Relaxed structures: BaSrTi2O6

Biaxial strain was applied to BaSrTi2O6 in the (001) plane. Positive strain is tensile. Indices refer to the conventional cell of the ordered crystal (Amm2). On the cubic axes of the simpler crystal in which Sr and Ba aren't told apart, (001) is of the type {110}. The atoms and the rest of the lattice relaxed, so that the only stress is the imposed one.

BaSrTi2O6 (Amm2), -2.4% biaxial strain in the (001) plane, relaxed in PBEsol:
{"group": "Amm2", "cell": {"a": 7.65, "b": 5.445, "c": 5.681}, "sites": [["Ba", "2b", 0.5, 0, 0.0002], ["O", "2a", 0, 0, 0.5211], ["O", "2b", 0.5, 0, 0.5139], ["O", "8f", 0.2422, 0.2489, 0.2625], ["Sr", "2a", 0, 0, 0.9924], ["Ti", "4c", 0.2459, 0, 0.4901]]}

BaSrTi2O6 (Amm2), -1.2% biaxial strain in the (001) plane, relaxed in PBEsol:
{"group": "Amm2", "cell": {"a": 7.744, "b": 5.512, "c": 5.634}, "sites": [["Ba", "2b", 0.5, 0, 0.0004], ["O", "2a", 0, 0, 0.5186], ["O", "2b", 0.5, 0, 0.512], ["O", "8f", 0.2423, 0.2488, 0.2629], ["Sr", "2a", 0, 0, 0.9934], ["Ti", "4c", 0.2457, 0, 0.4908]]}

BaSrTi2O6 (Amm2), +1.2% biaxial strain in the (001) plane, relaxed in PBEsol:
{"group": "Amm2", "cell": {"a": 7.932, "b": 5.646, "c": 5.556}, "sites": [["Ba", "2b", 0.5, 0, 0], ["O", "2a", 0, 0, 0.5163], ["O", "2b", 0.5, 0, 0.51], ["O", "8f", 0.2424, 0.248, 0.2645], ["Sr", "2a", 0, 0, 0.9938], ["Ti", "4c", 0.2452, 0, 0.4899]]}

BaSrTi2O6 (Amm2), +2.4% biaxial strain in the (001) plane, relaxed in PBEsol:
{"group": "Amm2", "cell": {"a": 8.026, "b": 5.713, "c": 5.524}, "sites": [["Ba", "2b", 0.5, 0, 0.9995], ["O", "2a", 0, 0, 0.516], ["O", "2b", 0.5, 0, 0.5095], ["O", "8f", 0.2423, 0.2472, 0.2655], ["Sr", "2a", 0, 0, 0.9935], ["Ti", "4c", 0.2448, 0, 0.4887]]}

BaSrTi2O6 (Amm2), +2.4% biaxial strain in the (001) plane, other dimensions held, relaxed in PBEsol:
{"group": "Amm2", "cell": {"a": 8.026, "b": 5.713, "c": 5.592}, "sites": [["Ba", "2b", 0.5, 0, 0.998], ["O", "2a", 0, 0, 0.5185], ["O", "2b", 0.5, 0, 0.5107], ["O", "8f", 0.2423, 0.2465, 0.2673], ["Sr", "2a", 0, 0, 0.9897], ["Ti", "4c", 0.2448, 0, 0.4859]]}
